Relaxed structures: Co3Ni2Cu

In Co3Ni2Cu, every Co atom was replaced by Ru or Ir. Each began in the structure of Co3Ni2Cu, and the atoms and the lattice relaxed within its symmetry.

Co3Ni2Cu (P4mm), spin-polarized, relaxed in BEEF-vdW (VASP):
{"group": "P4mm", "cell": {"a": 2.504, "c": 10.759}, "sites": [["Co", "1a", 0, 0, 0.6672], ["Co", "1b", 0.5, 0.5, 0.1597], ["Co", "1b", 0.5, 0.5, 0.5089], ["Cu", "1a", 0, 0, 0.3342], ["Ni", "1a", 0, 0, 0.9988], ["Ni", "1b", 0.5, 0.5, 0.8312]]}

Ru3Ni2Cu (P4mm), relaxed in BEEF-vdW (VASP):
{"group": "P4mm", "cell": {"a": 2.66, "c": 10.899}, "sites": [["Cu", "1a", 0, 0, 0.3289], ["Ni", "1a", 0, 0, 0.9954], ["Ni", "1b", 0.5, 0.5, 0.8412], ["Ru", "1a", 0, 0, 0.674], ["Ru", "1b", 0.5, 0.5, 0.153], ["Ru", "1b", 0.5, 0.5, 0.5076]]}

Ir3Ni2Cu (P4mm), relaxed in BEEF-vdW (VASP):
{"group": "P4mm", "cell": {"a": 2.712, "c": 10.748}, "sites": [["Cu", "1a", 0, 0, 0.3273], ["Ir", "1a", 0, 0, 0.6797], ["Ir", "1b", 0.5, 0.5, 0.1517], ["Ir", "1b", 0.5, 0.5, 0.5047], ["Ni", "1a", 0, 0, 0.9933], ["Ni", "1b", 0.5, 0.5, 0.8434]]}

Ru3Ni2Cu (P4mm), held on the lattice of Co3Ni2Cu, relaxed in PBEsol (VASP):
{"group": "P4mm", "cell": {"a": 2.45, "c": 10.522}, "sites": [["Cu", "1a", 0, 0, 0.3281], ["Ni", "1a", 0, 0, 0.9939], ["Ni", "1b", 0.5, 0.5, 0.8431], ["Ru", "1a", 0, 0, 0.6775], ["Ru", "1b", 0.5, 0.5, 0.1547], ["Ru", "1b", 0.5, 0.5, 0.5026]]}

Ru3Ni2Cu (P4mm), held on the lattice of Co3Ni2Cu, relaxed in BEEF-vdW (VASP):
{"group": "P4mm", "cell": {"a": 2.504, "c": 10.759}, "sites": [["Cu", "1a", 0, 0, 0.3286], ["Ni", "1a", 0, 0, 0.9939], ["Ni", "1b", 0.5, 0.5, 0.8424], ["Ru", "1a", 0, 0, 0.6767], ["Ru", "1b", 0.5, 0.5, 0.1546], ["Ru", "1b", 0.5, 0.5, 0.5037]]}
